Relaxed structures: ZnS

In ZnS, every Zn atom was replaced by Mg, Cd or Hg. Each began in the structure of ZnS, and the atoms and the lattice relaxed within its symmetry.

HgS (P63mc), relaxed in PBE (GPAW):
{"group": "P6_3mc", "cell": {"a": 4.248, "c": 13.871}, "sites": [["Hg", "2a", 0, 0, 0.4999], ["Hg", "2b", "1/3", "2/3", 0.2498], ["S", "2a", 0, 0, 0.1876], ["S", "2b", "1/3", "2/3", 0.4378]]}
